Relaxed structures: Au3Ag5

Films of Au3Ag5 with (100) faces were cut to different thicknesses. Each has the bulk's composition, and bare surfaces. The in-plane lattice was held at the bulk's, and all atoms relaxed.

Au3Ag5 (I-4m2), relaxed in PBEsol:
{"group": "I-4m2", "cell": {"a": 4.068, "c": 16.192}, "sites": [["Ag", "2a", 0, 0, 0], ["Ag", "4e", 0, 0, 0.2502], ["Ag", "4f", 0, 0.5, 0.125], ["Au", "2b", 0, 0, 0.5], ["Au", "4f", 0, 0.5, 0.6257]]}

The (100) surface of Au3Ag5 (I-4m2), 4.1 Å film, relaxed in r2SCAN:
16
Lattice="4.1181 0 0 0 16.3651 0 0 0 15.0341" pbc="T T F"
Ag 0 6.096 6.307
Ag 0 1.933 6.44
Ag 2.059 4.056 6.377
Ag 2.059 8.325 6.364
Au 0 10.321 6.613
Ag 2.059 12.309 6.63
Au 2.059 16.26 6.682
Au 0 14.343 6.758
Au 2.059 6.16 8.276
Au 2.059 2.138 8.422
Ag 0 4.126 8.405
Au 0 8.077 8.352
Ag 2.059 10.116 8.594
Ag 0 0.143 8.67
Ag 0 12.239 8.657
Ag 2.059 14.279 8.727

The (100) surface of Au3Ag5 (I-4m2), 4.1 Å film, relaxed in PBEsol:
16
Lattice="4.0681 0 0 0 16.1924 0 0 0 15.0341" pbc="T T F"
Ag 0 6.044 6.323
Ag 2.034 4.013 6.387
Ag 2.034 8.225 6.383
Ag 0 1.916 6.458
Au 0 10.208 6.619
Ag 2.034 12.179 6.647
Au 2.034 16.093 6.681
Au 0 14.187 6.757
Au 2.034 6.09 8.277
Au 2.034 2.112 8.415
Ag 0 4.083 8.387
Au 0 7.996 8.353
Ag 2.034 10.012 8.576
Ag 0 12.11 8.647
Ag 0 0.129 8.651
Ag 2.034 14.141 8.711

The (100) surface of Au3Ag5 (I-4m2), 6.1 Å film, relaxed in r2SCAN:
24
Lattice="4.1181 0 0 0 16.3651 0 0 0 17.0681" pbc="T T F"
Ag 2.059 12.287 6.448
Ag 0 1.998 6.498
Ag 2.059 4.078 6.547
Ag 0 6.119 6.541
Ag 2.059 8.238 6.52
Au 0 14.329 6.514
Au 2.059 16.331 6.527
Au 0 10.263 6.557
Au 2.059 2.028 8.534
Ag 0 4.058 8.534
Au 2.059 6.152 8.534
Au 0 8.177 8.534
Ag 2.059 10.281 8.534
Ag 0 12.314 8.534
Ag 2.059 14.275 8.534
Ag 0 16.359 8.534
Ag 2.059 4.078 10.521
Ag 0 6.119 10.527
Ag 2.059 8.238 10.548
Au 0 10.263 10.511
Au 2.059 16.331 10.541
Ag 0 1.998 10.57
Ag 2.059 12.287 10.621
Au 0 14.329 10.554

The (100) surface of Au3Ag5 (I-4m2), 6.1 Å film, relaxed in PBEsol:
24
Lattice="4.0681 0 0 0 16.1924 0 0 0 17.0681" pbc="T T F"
Ag 0 1.979 6.523
Ag 2.034 8.145 6.537
Ag 2.034 12.157 6.477
Au 0 14.177 6.537
Au 2.034 16.155 6.55
Ag 2.034 4.035 6.561
Ag 0 6.064 6.557
Au 0 10.153 6.575
Au 2.034 2.012 8.534
Ag 0 4.023 8.534
Au 2.034 6.084 8.534
Au 0 8.092 8.534
Ag 2.034 10.163 8.534
Ag 0 12.175 8.534
Ag 2.034 14.128 8.534
Ag 0 16.188 8.534
Ag 0 1.979 10.546
Ag 2.034 4.035 10.507
Ag 0 6.064 10.511
Ag 2.034 8.145 10.531
Au 0 10.153 10.493
Au 0 14.177 10.531
Au 2.034 16.155 10.518
Ag 2.034 12.157 10.591

The (100) surface of Au3Ag5 (I-4m2), 8.1 Å film, relaxed in r2SCAN:
32
Lattice="4.1181 0 0 0 16.3651 0 0 0 19.1022" pbc="T T F"
Ag 0 6.151 6.435
Ag 0 1.92 6.484
Ag 2.059 4.038 6.453
Ag 2.059 8.3 6.457
Ag 2.059 12.328 6.514
Au 0 10.329 6.568
Au 0 14.314 6.603
Au 2.059 16.265 6.588
Ag 0 4.071 8.418
Au 2.059 6.143 8.389
Au 2.059 2.033 8.491
Au 0 8.186 8.457
Ag 2.059 10.274 8.555
Ag 0 12.299 8.616
Ag 2.059 14.284 8.642
Ag 0 16.353 8.618
Ag 0 2.092 10.547
Ag 2.059 4.116 10.487
Ag 0 6.101 10.46
Ag 2.059 8.171 10.484
Au 2.059 0.003 10.645
Au 0 10.215 10.611
Ag 2.059 12.253 10.684
Au 0 14.326 10.713
Au 2.059 2.146 12.534
Au 2.059 6.132 12.5
Au 0 8.083 12.514
Ag 0 0.117 12.645
Ag 0 4.145 12.588
Ag 2.059 10.102 12.618
Ag 0 12.22 12.649
Ag 2.059 14.334 12.667

The (100) surface of Au3Ag5 (I-4m2), 8.1 Å film, relaxed in PBEsol:
32
Lattice="4.0681 0 0 0 16.1924 0 0 0 19.1022" pbc="T T F"
Ag 0 1.908 6.521
Ag 2.034 3.999 6.491
Ag 0 6.089 6.475
Ag 2.034 8.205 6.498
Au 0 10.211 6.603
Ag 2.034 12.193 6.552
Au 0 14.163 6.626
Au 2.034 16.098 6.613
Ag 0 4.031 8.438
Au 2.034 6.078 8.415
Au 2.034 2.014 8.504
Au 0 8.099 8.48
Ag 2.034 10.161 8.565
Ag 0 12.168 8.62
Ag 2.034 14.135 8.641
Ag 0 16.181 8.616
Ag 0 2.065 10.537
Ag 2.034 4.072 10.482
Ag 0 6.039 10.461
Ag 2.034 8.084 10.486
Au 2.034 0.003 10.623
Au 0 10.11 10.598
Ag 2.034 12.127 10.665
Au 0 14.174 10.688
Au 2.034 2.115 12.499
Au 2.034 6.067 12.476
Au 0 8.002 12.489
Ag 0 0.108 12.604
Ag 0 4.097 12.551
Ag 2.034 10.004 12.582
Ag 0 12.095 12.612
Ag 2.034 14.185 12.628

The (100) surface of Au3Ag5 (I-4m2), 10.2 Å film, relaxed in r2SCAN:
40
Lattice="4.1181 0 0 0 16.3651 0 0 0 21.1363" pbc="T T F"
Ag 2.059 12.283 6.447
Ag 0 1.997 6.483
Ag 2.059 4.083 6.492
Ag 0 6.139 6.494
Ag 2.059 8.23 6.482
Au 0 10.255 6.531
Au 0 14.331 6.531
Au 2.059 16.331 6.536
Ag 0 0.013 8.541
Au 2.059 2.067 8.505
Ag 0 4.091 8.488
Au 2.059 6.137 8.493
Au 0 8.166 8.511
Ag 2.059 10.235 8.516
Ag 0 12.276 8.51
Ag 2.059 14.291 8.531
Au 2.059 0.012 10.568
Ag 0 2.076 10.568
Ag 2.059 4.105 10.568
Ag 0 6.119 10.568
Ag 2.059 8.176 10.568
Au 0 10.225 10.568
Ag 2.059 12.257 10.568
Au 0 14.306 10.568
Ag 0 0.013 12.595
Au 2.059 2.067 12.631
Ag 0 4.091 12.648
Au 2.059 6.137 12.644
Au 0 8.166 12.626
Ag 2.059 10.235 12.62
Ag 0 12.276 12.626
Ag 2.059 14.291 12.605
Ag 2.059 4.083 14.644
Ag 0 6.139 14.642
Au 0 10.255 14.606
Au 0 14.331 14.605
Au 2.059 16.331 14.6
Ag 0 1.997 14.653
Ag 2.059 8.23 14.654
Ag 2.059 12.283 14.689

The (100) surface of Au3Ag5 (I-4m2), 10.2 Å film, relaxed in PBEsol:
40
Lattice="4.0681 0 0 0 16.1924 0 0 0 21.1363" pbc="T T F"
Ag 0 1.975 6.534
Ag 2.034 4.036 6.542
Ag 0 6.079 6.543
Ag 2.034 8.141 6.535
Ag 2.034 12.157 6.505
Au 0 10.146 6.585
Au 0 14.179 6.577
Au 2.034 16.156 6.584
Au 2.034 2.042 8.53
Ag 0 4.048 8.515
Au 2.034 6.07 8.518
Au 0 8.082 8.537
Ag 2.034 10.128 8.543
Ag 0 12.147 8.538
Ag 0 0.011 8.565
Ag 2.034 14.144 8.555
Au 2.034 0.01 10.568
Ag 0 2.051 10.568
Ag 2.034 4.059 10.568
Ag 0 6.056 10.568
Ag 2.034 8.088 10.568
Au 0 10.118 10.568
Ag 2.034 12.132 10.568
Au 0 14.157 10.568
Ag 0 0.011 12.571
Au 2.034 2.042 12.606
Ag 0 4.048 12.621
Au 2.034 6.07 12.619
Au 0 8.082 12.599
Ag 2.034 10.128 12.593
Ag 0 12.147 12.598
Ag 2.034 14.144 12.581
Ag 0 1.975 14.603
Ag 2.034 4.036 14.594
Ag 0 6.079 14.593
Ag 2.034 8.141 14.602
Au 0 10.146 14.551
Ag 2.034 12.157 14.632
Au 0 14.179 14.559
Au 2.034 16.156 14.553
